Hg7S3Te4 (R3m)

Hg7S3Te4 was built from Zn7S3Te4 (R3m; itself made from ZnTe by substitution) by replacing Zn by Hg.

We optimised the atoms and lattice with plane-wave r2SCAN in VASP, keeping the symmetry. For comparison we relaxed it with PBEsol (VASP) and the machine-learned potential SevenNet-0.

Computing times, on virtual CPUs of a shared Intel Xeon server
Method | k-points | One run
r2SCAN (VASP) | 6×6×6 | 5.5 min on 16 CPUs
PBEsol (VASP) | 6×6×6 | 2.9 min on 4 CPUs
HSE06 (VASP) | 3×3×3 | 34 min on 16 CPUs
SevenNet-0 | n/a | under 1 s on 1 CPU
One run is the wall time to compute the 14-atom cell from scratch, at fixed geometry with those k-points, plus any analysis of its bands, orbitals and charges, which differs between methods.

The formation energy's elemental references include the S8 molecule.

The crystal is trigonal (R3m). Its primitive cell in fractional coordinates:
a, b, c = 4.461, 4.461, 25.649 Å; α, β, γ = 94.99°, 94.99°, 60°
S 0.5323 0.5323 0.597
S 0.823 0.823 0.469
S 0.3956 0.3956 0.1867
Hg 0.6444 0.6444 0.9333
Hg 0.9264 0.9264 0.7791
Hg 0.208 0.208 0.624
Hg 0.4986 0.4986 0.4957
Hg 0.7896 0.7896 0.3688
Hg 0.0717 0.0717 0.215
Hg 0.3623 0.3623 0.0869
Te 0.9631 0.9631 0.8894
Te 0.2453 0.2453 0.7358
Te 0.1086 0.1086 0.3259
Te 0.6811 0.6811 0.0432

Property | Method and value
Formation energy (eV/atom) | r2SCAN gives −0.153, PBEsol gives −0.118, SevenNet-0 gives −0.136
Volume per atom (Å³) | r2SCAN gives 31.41, PBEsol gives 30.57, SevenNet-0 gives 32.60

It has no band gap in r2SCAN.

At 0 K, SevenNet-0 finds a vibration that is very soft or unstable.